Relaxed structures: CoAl

Films of CoAl with (110) faces were cut to different thicknesses. Each has the bulk's composition, and bare surfaces. The in-plane lattice was held at the bulk's, and all atoms relaxed.

The (110) surface of CoAl (Pm-3m), 4.0 Å film, relaxed in PBEsol (VASP):
4
Lattice="2.8227 0 0 0 3.9919 0 0 0 14.996" pbc="T T F"
Al 0 1.996 6.36
Co 1.411 0 6.632
Co 1.411 1.996 8.364
Al 0 0 8.636
